Crystal record: Nb2WSe2S4 (Cm)

Nb2WSe2S4 was built from Nb2MoSe6 (C2/m) by replacing Mo by W, then replacing 66.7% of the Se by S in an ordered pattern.

How was it computed?
We optimised the atoms and lattice with plane-wave r2SCAN+D3(BJ) in our DFT code, keeping the symmetry. We then ran the hybrid HSE06+D3(BJ) (our DFT code) on the result.

Computing times, on virtual CPUs of a shared Intel Xeon server
Method | k-points | One run
r2SCAN+D3(BJ) (our DFT code) | 10×5×10 | 5 min on 2 CPUs
r2SCAN+D3(BJ) (VASP) | 10×5×10 | not given
r2SCAN (our DFT code) | 10×5×10 | 7.3 min on 1 CPU
HSE06+D3(BJ) (our DFT code) | 10×5×10 | 5.4 min on 12 CPUs
One run is the wall time to compute the 9-atom cell from scratch, at fixed geometry with those k-points, plus any analysis of its bands, orbitals and charges, which differs between methods.

A machine-learned potential finds that this structure, once disturbed, distorts and gains at least 8 meV per atom. The formation energy's elemental references include the S8 molecule. HSE06+D3(BJ) tends to make a metal's bands too wide and its moments too large, so a GGA is often nearer to measurement. The density of states is a broadened average over interpolated bands, and can be 20% or more from the value at the Fermi level itself.

Where are the atoms?
The crystal is monoclinic (Cm). Its primitive cell in JSON:
{"lattice_angstrom": [[0.0, 3.3641, 0.0], [-2.8095, 0.0, 6.6949], [7.9147, -1.6821, 0.2907]], "species": ["S", "S", "S", "S", "Se", "Se", "Nb", "Nb", "W"], "fractional": [[0.1667, 0.0732, 0.3334], [0.1719, 0.5635, 0.3438], [0.8267, 0.434, 0.6535], [0.4932, 0.242, 0.9863], [0.83, 0.9447, 0.6599], [0.5111, 0.7428, 0.0221], [0.3466, 0.694, 0.6932], [0.6505, 0.2988, 0.3011], [0.0033, 0.0069, 0.0067]]}

What does the calculation predict?
Property | r2SCAN+D3(BJ) | HSE06+D3(BJ)
Formation energy (eV/atom) | −0.982 | n/a
Volume per atom (Å³) | 20.11 | n/a
Density of states within 0.4 eV of E_F (states/eV per atom) | 0.32 | 0.24

It has no band gap in r2SCAN+D3(BJ), and the states at the Fermi level are mainly Nb d, W d and S p. It has none in HSE06+D3(BJ) either. The tight-binding model GFN1-xTB disagrees on the density of states within 0.4 eV of E_F, giving 0.67 states/eV per atom.